Relaxed structures: BaCdSbF

The amount of Si in BaCdSbF was varied, by putting it in place of one Sb atom in cells of 32 and 16 atoms. In each cell the atoms and the lattice relaxed.

BaCdSbF (P4/nmm), relaxed in PBEsol (Quantum ESPRESSO):
{"group": "P4/nmm", "origin": 2, "cell": {"a": 4.566, "c": 9.626}, "sites": [["Ba", "2c", 0.25, 0.25, 0.6424], ["Cd", "2a", 0.25, 0.75, 0], ["F", "2b", 0.25, 0.75, 0.5], ["Sb", "2c", 0.25, 0.25, 0.1883]]}

Si substituting for Sb in BaCdSbF (P4/nmm), 12.5% Si, spin-polarized, relaxed in r2SCAN (VASP):
{"group": "I4mm", "cell": {"a": 9.147, "c": 19.709}, "sites": [["Ba", "2a", 0, 0, 0.0671], ["Ba", "2a", 0, 0, 0.5696], ["Ba", "4b", 0, 0.5, 0.07], ["Ba", "8c", 0.2475, 0.2475, 0.4284], ["Cd", "8d", 0, 0.2353, 0.2559], ["Cd", "8d", 0, 0.2525, 0.7486], ["F", "8d", 0, 0.2499, 0.4999], ["F", "8d", 0, 0.2512, 0.9985], ["Sb", "2a", 0, 0, 0.8412], ["Sb", "4b", 0, 0.5, 0.3415], ["Sb", "8c", 0.2479, 0.2479, 0.158], ["Si", "2a", 0, 0, 0.3415]]}

Si substituting for Sb in BaCdSbF (P4/nmm), 12.5% Si, spin-polarized, relaxed in PBEsol (Quantum ESPRESSO):
{"group": "I4mm", "cell": {"a": 9.048, "c": 19.385}, "sites": [["Ba", "2a", 0, 0, 0.0682], ["Ba", "2a", 0, 0, 0.5712], ["Ba", "4b", 0, 0.5, 0.0715], ["Ba", "8c", 0.247, 0.247, 0.4268], ["Cd", "8d", 0, 0.236, 0.2558], ["Cd", "8d", 0, 0.2523, 0.7488], ["F", "8d", 0, 0.2499, 0.5], ["F", "8d", 0, 0.2514, 0.9984], ["Sb", "2a", 0, 0, 0.8424], ["Sb", "4b", 0, 0.5, 0.3426], ["Sb", "8c", 0.2478, 0.2478, 0.1569], ["Si", "2a", 0, 0, 0.3428]]}

Si substituting for Sb in BaCdSbF (P4/nmm), 25% Si, relaxed in r2SCAN (VASP) (doubtful):
{"group": "I4mm", "cell": {"a": 6.412, "c": 19.832}, "sites": [["Ba", "2a", 0, 0, 0.0681], ["Ba", "2a", 0, 0, 0.5692], ["Ba", "4b", 0, 0.5, 0.4268], ["Cd", "8c", 0.2374, 0.2374, 0.2545], ["F", "8c", 0.2495, 0.2495, 0.9984], ["Sb", "2a", 0, 0, 0.8399], ["Sb", "4b", 0, 0.5, 0.159], ["Si", "2a", 0, 0, 0.3398]]}

Si substituting for Sb in BaCdSbF (P4/nmm), 25% Si, relaxed in PBEsol (Quantum ESPRESSO):
{"group": "I4mm", "cell": {"a": 6.343, "c": 19.531}, "sites": [["Ba", "2a", 0, 0, 0.0694], ["Ba", "2a", 0, 0, 0.5703], ["Ba", "4b", 0, 0.5, 0.4253], ["Cd", "8c", 0.2379, 0.2379, 0.2545], ["F", "8c", 0.2495, 0.2495, 0.9984], ["Sb", "2a", 0, 0, 0.8407], ["Sb", "4b", 0, 0.5, 0.1582], ["Si", "2a", 0, 0, 0.3411]]}
